Relaxed structures: BaCaZn

The outermost plane of Ba on both faces of a (110) film of BaCaZn was replaced by Sr, La or Eu. The film has 24 atoms in its cell. They relaxed, at the in-plane lattice that an earlier step gave it.

A (110) film of BaCaZn, about 11 Å thick, relaxed in PBEsol:
24
Lattice="13.8345 0 0 0 5.463 0 0 0 21.1945" pbc="T T F"
Ba 4.9 2.732 6.143
Ba 8.934 2.732 6.143
Zn 6.917 0 6.59
Ca 1.726 0 6.782
Ca 12.108 0 6.782
Zn 0 2.732 6.838
Zn 6.917 2.732 8.782
Ba 5.03 0 9.234
Ba 8.804 0 9.234
Zn 0 0 9.28
Ca 1.757 2.732 9.315
Ca 12.077 2.732 9.315
Ca 1.757 0 11.88
Ca 12.077 0 11.88
Zn 0 2.732 11.915
Ba 5.03 2.732 11.96
Ba 8.804 2.732 11.96
Zn 6.917 0 12.412
Zn 0 0 14.357
Ca 1.726 2.732 14.412
Ca 12.108 2.732 14.412
Zn 6.917 2.732 14.605
Ba 4.9 0 15.051
Ba 8.934 0 15.051

A (110) film of BaCaZn, about 11 Å thick, relaxed in r2SCAN:
24
Lattice="13.8345 0 0 0 5.463 0 0 0 21.1945" pbc="T T F"
Ba 4.89 2.732 5.924
Ba 8.945 2.732 5.924
Zn 6.917 0 6.457
Ca 1.716 0 6.682
Ca 12.118 0 6.682
Zn 0 2.732 6.73
Zn 6.917 2.732 8.626
Zn 0 0 9.238
Ba 5.031 0 9.168
Ba 8.803 0 9.168
Ca 1.736 2.732 9.277
Ca 12.099 2.732 9.277
Ca 1.736 0 11.918
Ca 12.099 0 11.918
Zn 0 2.732 11.957
Ba 5.031 2.732 12.026
Ba 8.803 2.732 12.026
Zn 6.917 0 12.568
Zn 0 0 14.464
Ca 1.716 2.732 14.512
Ca 12.118 2.732 14.512
Zn 6.917 2.732 14.738
Ba 4.89 0 15.271
Ba 8.945 0 15.271

A (110) film of BaCaZn, about 11 Å thick, with Sr for the outermost Ba, relaxed in PBEsol:
24
Lattice="13.8345 0 0 0 5.463 0 0 0 21.9075" pbc="T T F"
Sr 4.921 2.732 6.692
Sr 8.913 2.732 6.692
Zn 6.917 0 7.025
Ca 1.755 0 7.129
Ca 12.08 0 7.129
Zn 0 2.732 7.196
Zn 6.917 2.732 9.202
Zn 0 0 9.628
Ba 5.018 0 9.633
Ba 8.817 0 9.633
Ca 1.757 2.732 9.675
Ca 12.078 2.732 9.675
Ca 1.757 0 12.232
Ca 12.078 0 12.232
Zn 0 2.732 12.279
Ba 5.018 2.732 12.275
Ba 8.817 2.732 12.275
Zn 6.917 0 12.705
Zn 0 0 14.711
Ca 1.755 2.732 14.778
Ca 12.08 2.732 14.778
Zn 6.917 2.732 14.883
Sr 4.921 0 15.216
Sr 8.913 0 15.216

A (110) film of BaCaZn, about 11 Å thick, with Sr for the outermost Ba, relaxed in r2SCAN:
24
Lattice="13.8345 0 0 0 5.463 0 0 0 21.9075" pbc="T T F"
Sr 4.913 2.732 6.51
Sr 8.922 2.732 6.51
Zn 6.917 0 6.888
Ca 1.747 0 7.013
Ca 12.087 0 7.013
Zn 0 2.732 7.089
Zn 6.917 2.732 9.055
Zn 0 0 9.572
Ba 5.015 0 9.562
Ba 8.82 0 9.562
Ca 1.734 2.732 9.636
Ca 12.1 2.732 9.636
Ca 1.734 0 12.272
Ca 12.1 0 12.272
Zn 0 2.732 12.336
Ba 5.015 2.732 12.346
Ba 8.82 2.732 12.346
Zn 6.917 0 12.853
Zn 0 0 14.819
Ca 1.747 2.732 14.895
Ca 12.087 2.732 14.895
Zn 6.917 2.732 15.019
Sr 4.913 0 15.398
Sr 8.922 0 15.398

A (110) film of BaCaZn, about 11 Å thick, with La for the outermost Ba, relaxed in PBEsol:
24
Lattice="13.8345 0 0 0 5.463 0 0 0 21.9075" pbc="T T F"
Zn 6.917 0 6.749
Ca 1.828 0 7.043
Ca 12.007 0 7.043
La 5.392 2.732 6.961
La 8.443 2.732 6.961
Zn 0 2.732 7.194
Zn 0 0 9.537
Ba 4.955 0 9.523
Ba 8.879 0 9.523
Ca 1.777 2.732 9.639
Zn 6.917 2.732 9.628
Ca 12.058 2.732 9.639
Ca 1.777 0 12.269
Zn 6.917 0 12.279
Ca 12.058 0 12.269
Zn 0 2.732 12.371
Ba 4.955 2.732 12.385
Ba 8.879 2.732 12.385
Zn 0 0 14.713
La 5.392 0 14.947
La 8.443 0 14.947
Ca 1.828 2.732 14.864
Ca 12.007 2.732 14.864
Zn 6.917 2.732 15.159

A (110) film of BaCaZn, about 11 Å thick, with La for the outermost Ba, relaxed in r2SCAN:
24
Lattice="13.8345 0 0 0 5.463 0 0 0 21.9075" pbc="T T F"
Zn 6.917 0 6.636
La 5.348 2.732 6.782
La 8.486 2.732 6.782
Ca 1.831 0 6.934
Ca 12.004 0 6.934
Zn 0 2.732 7.093
Zn 0 0 9.472
Ba 4.966 0 9.503
Ba 8.869 0 9.503
Zn 6.917 2.732 9.492
Ca 1.757 2.732 9.595
Ca 12.078 2.732 9.595
Ca 1.757 0 12.313
Ca 12.078 0 12.313
Zn 6.917 0 12.415
Zn 0 2.732 12.435
Ba 4.966 2.732 12.404
Ba 8.869 2.732 12.404
Zn 0 0 14.815
Ca 1.831 2.732 14.974
Ca 12.004 2.732 14.974
La 5.348 0 15.125
La 8.486 0 15.125
Zn 6.917 2.732 15.272

A (110) film of BaCaZn, about 11 Å thick, with Eu for the outermost Ba, spin-polarized, relaxed in PBEsol:
24
Lattice="13.8345 0 0 0 5.463 0 0 0 21.9075" pbc="T T F"
Eu 5.05 2.732 6.838
Eu 8.785 2.732 6.838
Zn 6.917 0 6.983
Ca 1.787 0 7.113
Ca 12.048 0 7.113
Zn 0 2.732 7.211
Zn 6.917 2.732 9.298
Zn 0 0 9.607
Ba 5.006 0 9.61
Ba 8.828 0 9.61
Ca 1.767 2.732 9.671
Ca 12.067 2.732 9.671
Ca 1.767 0 12.236
Ca 12.067 0 12.236
Zn 0 2.732 12.301
Ba 5.006 2.732 12.297
Ba 8.828 2.732 12.297
Zn 6.917 0 12.61
Zn 0 0 14.697
Ca 1.787 2.732 14.795
Ca 12.048 2.732 14.795
Zn 6.917 2.732 14.924
Eu 5.05 0 15.07
Eu 8.785 0 15.07
